Relaxed structures: LiNbO3

In LiNbO3, one Li atom in 8 was replaced by B or Ca. All runs used one cell of 40 atoms, in which the atoms and the lattice relaxed.

B substituting for Li in LiNbO3 (R3c), 1 in 8, relaxed in r2SCAN:
{"group": "R3", "cell": {"a": 10.152, "c": 14.016}, "sites": [["B", "3a", 0, 0, 0.9529], ["Li", "3a", 0, 0, 0.4974], ["Li", "9b", 0.1647, 0.3357, 0.8303], ["Li", "9b", 0.1666, 0.8331, 0.328], ["Nb", "3a", 0, 0, 0.2177], ["Nb", "3a", 0, 0, 0.7073], ["Nb", "9b", 0.0013, 0.4942, 0.2073], ["Nb", "9b", 0.0072, 0.5039, 0.7158], ["O", "9b", 0.001, 0.8624, 0.9523], ["O", "9b", 0.0014, 0.189, 0.4528], ["O", "9b", 0.0042, 0.3124, 0.9524], ["O", "9b", 0.0046, 0.6824, 0.4516], ["O", "9b", 0.0191, 0.8509, 0.6154], ["O", "9b", 0.0195, 0.1663, 0.1281], ["O", "9b", 0.171, 0.021, 0.781], ["O", "9b", 0.1786, 0.1526, 0.2883]]}

B substituting for Li in LiNbO3 (R3c), 1 in 8, relaxed in PBEsol:
{"group": "R3", "cell": {"a": 10.152, "c": 13.948}, "sites": [["B", "3a", 0, 0, 0.9531], ["Li", "3a", 0, 0, 0.4962], ["Li", "9b", 0.1638, 0.3356, 0.8299], ["Li", "9b", 0.1661, 0.3337, 0.3268], ["Nb", "3a", 0, 0, 0.2167], ["Nb", "3a", 0, 0, 0.7062], ["Nb", "9b", 0.0005, 0.4949, 0.2063], ["Nb", "9b", 0.0071, 0.5037, 0.7146], ["O", "9b", 0.001, 0.862, 0.9527], ["O", "9b", 0.0013, 0.1903, 0.4532], ["O", "9b", 0.0042, 0.3109, 0.9529], ["O", "9b", 0.0044, 0.6828, 0.4527], ["O", "9b", 0.0202, 0.8521, 0.6159], ["O", "9b", 0.021, 0.1665, 0.1289], ["O", "9b", 0.171, 0.0218, 0.7813], ["O", "9b", 0.1785, 0.1521, 0.2894]]}

B substituting for Li in LiNbO3 (R3c), 1 in 8, relaxed in r2SCAN+D3(BJ):
{"group": "R3", "cell": {"a": 10.109, "c": 13.969}, "sites": [["B", "3a", 0, 0, 0.9527], ["Li", "3a", 0, 0, 0.4982], ["Li", "9b", 0.1644, 0.3355, 0.8311], ["Li", "9b", 0.1666, 0.3335, 0.3289], ["Nb", "3a", 0, 0, 0.2172], ["Nb", "3a", 0, 0, 0.7073], ["Nb", "9b", 0.0016, 0.4947, 0.2073], ["Nb", "9b", 0.0068, 0.5038, 0.7155], ["O", "9b", 0.0012, 0.8622, 0.9521], ["O", "9b", 0.0016, 0.1878, 0.4525], ["O", "9b", 0.0044, 0.3133, 0.9523], ["O", "9b", 0.005, 0.6816, 0.4515], ["O", "9b", 0.0175, 0.85, 0.6154], ["O", "9b", 0.0185, 0.1661, 0.1277], ["O", "9b", 0.1713, 0.0201, 0.7812], ["O", "9b", 0.179, 0.1539, 0.2879]]}

Ca substituting for Li in LiNbO3 (R3c), 1 in 8, relaxed in r2SCAN:
{"group": "R3", "cell": {"a": 10.478, "c": 13.786}, "sites": [["Ca", "3a", 0, 0, 0.9705], ["Li", "3a", 0, 0, 0.5013], ["Li", "9b", 0.0005, 0.5066, 0.4953], ["Li", "9b", 0.0011, 0.5051, 0.9954], ["Nb", "3a", 0, 0, 0.211], ["Nb", "3a", 0, 0, 0.719], ["Nb", "9b", 0.0108, 0.5023, 0.2147], ["Nb", "9b", 0.1691, 0.8288, 0.0469], ["O", "9b", 0.0008, 0.3132, 0.9528], ["O", "9b", 0.0048, 0.1867, 0.4512], ["O", "9b", 0.0055, 0.6996, 0.4493], ["O", "9b", 0.0066, 0.7937, 0.9485], ["O", "9b", 0.0195, 0.86, 0.6224], ["O", "9b", 0.0252, 0.1636, 0.11], ["O", "9b", 0.1661, 0.0244, 0.7952], ["O", "9b", 0.168, 0.1418, 0.2796]]}

Ca substituting for Li in LiNbO3 (R3c), 1 in 8, relaxed in PBEsol:
{"group": "R3", "cell": {"a": 10.466, "c": 13.729}, "sites": [["Ca", "3a", 0, 0, 0.9697], ["Li", "3a", 0, 0, 0.5013], ["Li", "9b", 0.0012, 0.5054, 0.9944], ["Li", "9b", 0.1604, 0.8268, 0.8273], ["Nb", "3a", 0, 0, 0.2096], ["Nb", "3a", 0, 0, 0.7182], ["Nb", "9b", 0.0101, 0.5018, 0.2138], ["Nb", "9b", 0.1693, 0.829, 0.0457], ["O", "9b", 0.0012, 0.313, 0.9536], ["O", "9b", 0.0042, 0.1869, 0.452], ["O", "9b", 0.006, 0.7009, 0.4499], ["O", "9b", 0.0061, 0.7934, 0.9494], ["O", "9b", 0.0209, 0.8609, 0.6234], ["O", "9b", 0.0258, 0.1631, 0.1102], ["O", "9b", 0.1661, 0.0246, 0.7961], ["O", "9b", 0.1683, 0.1413, 0.2797]]}

Ca substituting for Li in LiNbO3 (R3c), 1 in 8, relaxed in r2SCAN+D3(BJ):
{"group": "R3", "cell": {"a": 10.432, "c": 13.73}, "sites": [["Ca", "3a", 0, 0, 0.9698], ["Li", "3a", 0, 0, 0.5014], ["Li", "9b", 0.0016, 0.5053, 0.9954], ["Li", "9b", 0.1606, 0.827, 0.8283], ["Nb", "3a", 0, 0, 0.2107], ["Nb", "3a", 0, 0, 0.7189], ["Nb", "9b", 0.0111, 0.5024, 0.2146], ["Nb", "9b", 0.1692, 0.8288, 0.0467], ["O", "9b", 0.0009, 0.3148, 0.9529], ["O", "9b", 0.0051, 0.1852, 0.4511], ["O", "9b", 0.0056, 0.6984, 0.4494], ["O", "9b", 0.0068, 0.7938, 0.9487], ["O", "9b", 0.0178, 0.8587, 0.6226], ["O", "9b", 0.0234, 0.1633, 0.1099], ["O", "9b", 0.1662, 0.0233, 0.7957], ["O", "9b", 0.168, 0.1431, 0.2797]]}

Ca substituting for Li in LiNbO3 (R3c), 1 in 8, relaxed in HSE06:
{"group": "R3", "cell": {"a": 10.468, "c": 13.735}, "sites": [["Ca", "3a", 0, 0, 0.9663], ["Li", "3a", 0, 0, 0.5008], ["Li", "9b", 0.0003, 0.5057, 0.9965], ["Li", "9b", 0.0037, 0.5092, 0.4969], ["Nb", "3a", 0, 0, 0.2134], ["Nb", "3a", 0, 0, 0.7171], ["Nb", "9b", 0.0093, 0.4999, 0.2149], ["Nb", "9b", 0.1683, 0.8303, 0.0484], ["O", "9b", 0.0013, 0.3133, 0.9519], ["O", "9b", 0.0039, 0.7012, 0.4493], ["O", "9b", 0.0053, 0.1886, 0.4499], ["O", "9b", 0.0075, 0.7924, 0.948], ["O", "9b", 0.0226, 0.8618, 0.6232], ["O", "9b", 0.0256, 0.1632, 0.109], ["O", "9b", 0.1663, 0.0273, 0.796], ["O", "9b", 0.1676, 0.1403, 0.2788]]}
